Relaxed structures: HfZr2TiO8

One point defect at a time was put into HfZr2TiO8: O vacancy (site 2 of 4); O vacancy (site 4 of 4); H interstitial. The perfect cell has 24 atoms. Its lattice was held, and the atoms relaxed.

A neutral O vacancy (site 2 of 4) in HfZr2TiO8 (Cmm2), 24-atom cell, spin-polarized, relaxed in PBEsol (VASP):
23
Lattice="0 6.7497 0 -6.7563 0 0 3.3782 3.3749 6.326" pbc="T T T"
Zr -3.352 3.375 1.537
O -3.396 1.3 1.552
O 0.009 2.057 1.572
O 0.009 4.692 1.572
O -3.396 5.45 1.552
Zr 0.046 6.75 1.669
O -4.647 3.375 3.204
O -2.053 3.375 3.192
Zr 0.04 3.375 3.206
Zr -3.341 6.75 3.2
O -1.291 6.75 3.255
O 1.3 6.75 3.265
Ti -3.358 3.375 4.641
O 0.019 4.743 4.788
O -3.39 5.354 4.756
Ti 0.011 6.75 4.777
O -3.39 8.145 4.756
O 0.019 8.757 4.788
O -2.172 3.375 6.258
Hf -0.159 3.375 6.305
Hf -3.384 6.75 6.303
O -1.309 6.75 6.251
O 1.319 6.75 6.25

A neutral O vacancy (site 4 of 4) in HfZr2TiO8 (Cmm2), 24-atom cell, spin-polarized, relaxed in PBEsol (VASP):
23
Lattice="0 6.7497 0 -6.7563 0 0 3.3782 3.3749 6.326" pbc="T T T"
Zr 0.049 6.75 1.477
O -3.395 1.299 1.582
O 0.018 2.059 1.556
Zr -3.361 3.375 1.612
O 0.018 4.691 1.556
O -3.395 5.451 1.582
O -4.677 3.375 3.24
O -2.078 3.375 3.241
Zr -0.014 3.375 3.187
Zr -3.527 6.75 3.186
O 1.175 6.75 3.235
Ti -3.374 3.375 4.716
O -3.359 5.382 4.73
O -3.359 8.117 4.73
O -0.006 4.768 4.769
O -0.006 8.731 4.769
Ti 0.031 6.75 4.854
O -2.065 3.375 6.219
O 2.073 3.375 6.235
Hf 0.034 3.375 6.29
Hf -3.336 6.75 6.286
O -1.284 6.75 6.285
O 1.337 6.75 6.302

A neutral H interstitial in HfZr2TiO8 (Cmm2), 24-atom cell, spin-polarized, relaxed in PBEsol (VASP):
25
Lattice="0 6.7497 0 -6.7563 0 0 3.3782 3.3749 6.326" pbc="T T T"
Hf -3.462 0.063 0.017
Hf -0.043 3.482 0.103
O -3.513 1.39 1.598
O 0.02 2.139 1.638
Zr -3.425 3.47 1.634
O -0.134 4.756 1.646
O -3.354 5.524 1.623
Zr -0.05 6.833 1.636
Zr -3.42 6.887 3.177
O -2.16 3.33 3.307
Zr -0.083 3.439 3.267
O -4.735 3.525 3.304
O 1.27 6.714 3.306
O -1.349 6.886 3.301
Ti -3.507 3.284 4.808
O -0.251 4.826 4.822
H -2.113 5.257 4.824
O -3.111 5.399 4.823
Ti -0.015 6.854 4.807
O -3.525 8.138 4.828
O 0.02 8.823 4.82
O 2.005 3.528 6.307
O 1.283 6.717 6.306
O -1.361 6.892 6.32
O -2.146 10.087 6.312
